Relaxed structures: Ti2AlN

In Ti2AlN, one Al atom in 8 was replaced by Zn, Ge or In. All runs used one cell of 32 atoms, in which the atoms and the lattice relaxed.

Zn substituting for Al in Ti2AlN (P63/mmc), 1 in 8, relaxed in r2SCAN (VASP):
{"group": "P-6m2", "cell": {"a": 5.965, "c": 13.602}, "sites": [["Al", "1e", "2/3", "1/3", 0], ["Al", "3j", 0.1665, 0.333, 0], ["Al", "3k", 0.5006, 0.0012, 0.5], ["N", "2h", "1/3", "2/3", 0.2512], ["N", "6n", 0.3336, 0.1668, 0.2504], ["Ti", "2g", 0, 0, 0.1647], ["Ti", "2i", "2/3", "1/3", 0.3352], ["Ti", "6n", 0.0002, 0.5001, 0.1642], ["Ti", "6n", 0.1664, 0.3328, 0.3358], ["Zn", "1b", 0, 0, 0.5]]}

Zn substituting for Al in Ti2AlN (P63/mmc), 1 in 8, relaxed in PBEsol (VASP):
{"group": "P-6m2", "cell": {"a": 5.934, "c": 13.514}, "sites": [["Al", "1e", "2/3", "1/3", 0], ["Al", "3j", 0.1665, 0.333, 0], ["Al", "3k", 0.5008, 0.0016, 0.5], ["N", "2h", "1/3", "2/3", 0.2511], ["N", "6n", 0.3336, 0.1668, 0.2504], ["Ti", "2g", 0, 0, 0.1656], ["Ti", "2i", "2/3", "1/3", 0.3346], ["Ti", "6n", 0.0002, 0.5001, 0.1651], ["Ti", "6n", 0.1664, 0.3329, 0.3351], ["Zn", "1b", 0, 0, 0.5]]}

Ge substituting for Al in Ti2AlN (P63/mmc), 1 in 8, relaxed in r2SCAN (VASP):
{"group": "P-6m2", "cell": {"a": 5.959, "c": 13.56}, "sites": [["Al", "1e", "2/3", "1/3", 0], ["Al", "3j", 0.1669, 0.3337, 0], ["Al", "3k", 0.5021, 0.0042, 0.5], ["Ge", "1b", 0, 0, 0.5], ["N", "2h", "1/3", "2/3", 0.2515], ["N", "6n", 0.3325, 0.1663, 0.2509], ["Ti", "2g", 0, 0, 0.1649], ["Ti", "2i", "2/3", "1/3", 0.3363], ["Ti", "6n", 0.0006, 0.5003, 0.165], ["Ti", "6n", 0.1664, 0.3328, 0.3384]]}

Ge substituting for Al in Ti2AlN (P63/mmc), 1 in 8, relaxed in PBEsol (VASP):
{"group": "P-6m2", "cell": {"a": 5.927, "c": 13.48}, "sites": [["Al", "1e", "2/3", "1/3", 0], ["Al", "3j", 0.1668, 0.3336, 0], ["Al", "3k", 0.502, 0.004, 0.5], ["Ge", "1b", 0, 0, 0.5], ["N", "2h", "1/3", "2/3", 0.2515], ["N", "6n", 0.3326, 0.1663, 0.2509], ["Ti", "2g", 0, 0, 0.1657], ["Ti", "2i", "2/3", "1/3", 0.3355], ["Ti", "6n", 0.0005, 0.5003, 0.1658], ["Ti", "6n", 0.1663, 0.3326, 0.3375]]}

In substituting for Al in Ti2AlN (P63/mmc), 1 in 8, relaxed in r2SCAN (VASP):
{"group": "P-6m2", "cell": {"a": 5.98, "c": 13.698}, "sites": [["Al", "1e", "2/3", "1/3", 0], ["Al", "3j", 0.1664, 0.3328, 0], ["Al", "3k", 0.0014, 0.5007, 0.5], ["In", "1b", 0, 0, 0.5], ["N", "2h", "1/3", "2/3", 0.248], ["N", "6n", 0.3338, 0.1669, 0.2486], ["Ti", "2g", 0, 0, 0.1636], ["Ti", "2i", "2/3", "1/3", 0.3344], ["Ti", "6n", 0.168, 0.336, 0.3328], ["Ti", "6n", 0.5003, 0.0006, 0.1631]]}

In substituting for Al in Ti2AlN (P63/mmc), 1 in 8, relaxed in PBEsol (VASP):
{"group": "P-6m2", "cell": {"a": 5.947, "c": 13.61}, "sites": [["Al", "1e", "2/3", "1/3", 0], ["Al", "3j", 0.1664, 0.3328, 0], ["Al", "3k", 0.0006, 0.5003, 0.5], ["In", "1b", 0, 0, 0.5], ["N", "2h", "1/3", "2/3", 0.248], ["N", "6n", 0.3338, 0.1669, 0.2487], ["Ti", "2g", 0, 0, 0.1644], ["Ti", "2i", "2/3", "1/3", 0.3336], ["Ti", "6n", 0.1679, 0.3358, 0.3323], ["Ti", "6n", 0.5002, 0.0005, 0.1639]]}
